Computed properties of YbNi4Zn (F-43m)

YbNi4Zn was built from YbNi4Au (F-43m) by replacing Au by Zn.

How was it computed?
PBEsol: plane-wave DFT (our DFT code), gave the structure
HSE06: hybrid DFT (our DFT code), relaxed for itself
MACE-MPA-0: machine-learned potential, relaxed for itself

Computing times, on virtual CPUs of a shared Intel Xeon server
Method | k-points | One run
PBEsol (our DFT code) | 10×10×10 | 2.5 min on 6 CPUs
r2SCAN (VASP) | 10×10×10 | not given
HSEsol (our DFT code) | 8×8×8 | 13 min on 16 CPUs
HSE06 (our DFT code) | 8×8×8 | 8.2 min on 16 CPUs
MACE-MPA-0 | n/a | under 1 s on 1 CPU
One run is the wall time to compute the 6-atom cell from scratch, at fixed geometry with those k-points, plus any analysis of its bands, orbitals and charges, which differs between methods.

PBEsol (VASP): With the Yb_2 pseudopotential, volumes can be far from those in all-electron runs with the same functional: YbO's is 5% smaller and YbF2's over 10% smaller, while YbS's is 4% larger. HSE06 tends to make a metal's bands too wide and its moments too large, so a GGA is often nearer to measurement. The density of states is a broadened average over interpolated bands, and can be 20% or more from the value at the Fermi level itself. The spins were started parallel, and another order may lie lower.

Where are the atoms?
The crystal is cubic (F-43m). Its primitive cell in fractional coordinates:
a, b, c = 4.789, 4.789, 4.789 Å; α, β, γ = 60°, 60°, 60°
Ni 0.376 0.8721 0.376
Ni 0.376 0.376 0.8721
Ni 0.376 0.376 0.376
Ni 0.8721 0.376 0.376
Yb 0 0 0
Zn 0.75 0.75 0.75

What does the calculation predict?
Property | PBEsol | HSE06 | MACE-MPA-0
Formation energy (eV/atom) | −0.274 | n/a | −0.321
Spin moment per atom (μB) | 0.08 | 0.24 | n/a
Volume per atom (Å³) | 12.94 | n/a | 13.29
Bulk modulus (GPa) | 152 | n/a | 123
Density of states at E_F (states/eV per atom) | 2.42 | 0.46 | n/a
Shear modulus (GPa) | 66 | n/a | 58

It has no band gap in PBEsol. It has none in HSEsol or HSE06 either. In VASP, PBEsol gives a volume per atom of 12.65 Å³ and a density of states at E_F of 1.12 states/eV per atom. With 13×13×13 k-points in place of 10×10×10, PBEsol gives a spin moment per atom of 0.04 μB. r2SCAN in our DFT code has no result, as its electronic state failed the program's own checks.

What is known of its stability?
At 0 K, PBEsol finds no imaginary vibration at the zone centre.